Hexagonal Ti4InSiN2 from first principles

Ti4InSiN2 was modelled from Ti4AuSiN2 (P-6m2) by replacing Au by In.

How was it computed?
We optimised the atoms and lattice with plane-wave r2SCAN in our DFT code, keeping the symmetry. For comparison we relaxed it with the hybrid HSE06 (our DFT code) and PBEsol (our DFT code).

Computing times, on virtual CPUs of a shared AMD EPYC server
Method | k-points | One run
r2SCAN (our DFT code) | 14×14×3 | 29 s on 1 CPU
PBEsol (our DFT code) | 14×14×3 | 28 s on 1 CPU
mBEEF (VASP) | 14×14×3 | not given
r2SCAN+SOC (our DFT code) | 14×14×3 | 75 s on 1 CPU
HSE06 (our DFT code) | 11×11×3 | 43 s on 4 CPUs
HSE12s+SOC (our DFT code) | 11×11×3 | 1.7 min on 16 CPUs
PBEsol+DMFT (w2dynamics) | 18×18×4 | not given
One run is the wall time to compute the 8-atom cell from scratch, at fixed geometry with those k-points, plus any analysis of its bands, orbitals and charges, which differs between methods. DMFT's k-points and times are for primitive cells, which can have fewer atoms, and one run covers its bands and all the iterations of its loop.

The resistivity is only the part that phonons cause in a perfect, ordered crystal, by the Boltzmann equation with harmonic phonons and no thermal expansion. In tests, half of 74 compounds measured 1.1 to 2 times r2SCAN's value, or 1.2 to 2.1 times PBEsol's, in part from their defects. A quarter measured more, carbides often several times as much, and a few about a third less than was computed. The mean over directions is the inverse of the mean conductivity, and is near a polycrystal's value. HSE06 tends to make a metal's bands too wide and its moments too large, so a GGA is often nearer to measurement.

What does the calculation predict?
Method | Formation energy (eV/atom) | Volume per atom (Å³) | Resistivity from phonons at 300 K (mean over directions), in μΩ cm | Bulk modulus (GPa)
r2SCAN | −1.259 | 13.30 | 38.6 | n/a
HSE06 | −1.214 | 13.11 | n/a | 176
PBEsol | −1.288 | 13.03 | 31.8 | 170

It has no band gap in r2SCAN, and the states at the Fermi level are mainly Ti d. It has none in HSE06 or HSE12s+SOC either. Dynamical mean-field theory (PBEsol+DMFT in w2dynamics; U = 4.6 eV and J = 0.57 eV on Ti d; a static U of 6 eV on N p) describes the paramagnet at 600 K. Such results depend on U and J, and some true Mott insulators stay metals. The paramagnet is a Fermi liquid. It has a mass enhancement of 1.2 and no large unscreened d moment.

What is known of its stability?
At 0 K, r2SCAN finds no imaginary vibration in a supercell of 400 atoms.

Where are the atoms?
The crystal is hexagonal (P-6m2). Its primitive cell in POSCAR format:
Ti4InSiN2
1.0
3.0305 0 0
-1.5153 2.6245 0
0 0 13.3756
N Si Ti In
2 1 4 1
Direct
0.6667 0.3333 0.2626
0.6667 0.3333 0.7374
0.3333 0.6667 0.5
0 0 0.3507
0 0 0.6493
0.3333 0.6667 0.1797
0.3333 0.6667 0.8203
0 0 0